Computed properties of LiCu3In2 (P-6m2)

This crystal was built from LiCu3Sn2 (P-3m1; itself made from SnCu by substitution) by replacing Sn by In, then rearranging the Li and In atoms into a pattern of space group P-6m2.

The geometry is from PBE (VASP, 520 eV cutoff) under symmetry constraints. Values from the machine-learned potential MACE-MPA-0 follow a separate relaxation.

Computing times, on virtual CPUs of a shared server
Method | k-points | One run
PBE (VASP) | 8×8×2 | 3.9 min on 2 CPUs
MACE-MPA-0 | n/a | under 1 s on 1 CPU
One run is the wall time to compute the 12-atom cell from scratch, at fixed geometry with those k-points, plus any analysis of its bands, orbitals and charges, which differs between methods.

The density of states is a broadened average over interpolated bands, and can be 20% or more from the value at the Fermi level itself. The k-mesh alone can make changes of about 3% in the density of states, so its trend here is hardly resolved.

Hexagonal, P-6m2 (No. 187), with a = 4.265 Å, c = 14.353 Å
Li 2h (1/3, 2/3, 0.3387)
In 1f (2/3, 1/3, 1/2), 2i (2/3, 1/3, 0.1780), 1c (1/3, 2/3, 0)
Cu 2g (0, 0, 0.4173), 2g (0, 0, 0.2535), 2g (0, 0, 0.0851)

Property | PBE | MACE-MPA-0
Formation energy (eV/atom) | 0.065 | 0.064
Volume per atom (Å³) | 18.84 | 18.74
Bulk modulus (GPa) | n/a | 54
Density of states within 0.4 eV of E_F (states/eV per atom) | 0.37 | n/a

It has no band gap in PBE.

At 0 K, MACE-MPA-0 finds no imaginary vibration in a supercell of 48 atoms. In PBE it is unstable against its elements.